Triclinic Li3TaNb2Co3Al3 from first principles

This crystal was modelled from LiTaCoAl (F-43m) by replacing 66.7% of the Ta by Nb in an ordered pattern, then rearranging the Al and Ta atoms into a pattern of space group P1.

How was it computed?
Our DFT code relaxed the cell in r2SCAN, with our DFT code's soft PAW datasets, plane waves to 500 eV, Gaussian smearing of 0.02 eV. That geometry also served for the hybrid HSE06 (VASP).

Computing times, on virtual CPUs of a shared AMD EPYC server
Method | k-points | One run
r2SCAN (our DFT code) | 3×3×3 | not given
r2SCAN (GPAW) | 3×3×3 | 28 min on 6 CPUs
r2SCAN (GPAW, second run) | 3×3×3 | 30 min on 6 CPUs
TASK (GPAW) | 3×3×3 | 12 min on 4 CPUs
HISS (our DFT code) | 2×2×2 | not given
HSE06 (VASP) | 2×2×2 | not given
One run is the wall time to compute the 24-atom cell from scratch, at fixed geometry with those k-points, plus any analysis of its bands, orbitals and charges, which differs between methods.

The properties listed below are for a state with no moment on Co.

Where are the atoms?
The crystal is triclinic (P1). Its primitive cell in extended XYZ format, in Å:
24
Lattice="-2.97 -5.9603 -2.9792 -3.0048 5.9867 -2.9973 6.0229 -2.9996 -3.0232" pbc="T T T"
Li 3.013 -8.875 -5.963
Li 2.952 -2.914 -5.917
Li -0.051 3.007 -3.038
Li 0.13 -2.943 -3.041
Li 0.013 -0.05 -6.126
Li 3.079 -0.123 -2.969
Al -4.475 1.529 -4.475
Al 4.517 -1.493 -4.521
Al 1.508 -1.477 -1.504
Al 1.536 -4.478 -4.51
Al 1.531 -1.462 -4.508
Al -1.505 -1.543 -7.485
Ta -1.426 -1.478 -4.539
Ta 1.497 1.484 -4.482
Co 3.003 0.112 -5.977
Co -2.848 -2.877 -3.105
Co -0.045 0.058 -3.073
Co -2.929 -0.015 -5.903
Co 3.08 -3.142 -2.942
Co -0.071 -3.082 -5.973
Nb -1.48 -1.486 -1.504
Nb -4.456 -1.476 -4.501
Nb -1.551 1.536 -4.519
Nb -1.456 -4.507 -4.432

What does the calculation predict?
Method | Band gap (eV) | Formation energy (eV/atom) | Volume per atom (Å³)
r2SCAN | 0.22 | −0.149 | 13.45
HSE06 | 0.58 | n/a | n/a

The r2SCAN gap is so narrow that the bands may be crossed or inverted.

What is known of its stability?
At 0 K, PBEsol in our DFT code finds no imaginary vibration at the zone centre. In r2SCAN another ordering, of space group Imm2, lies 168 meV/atom lower.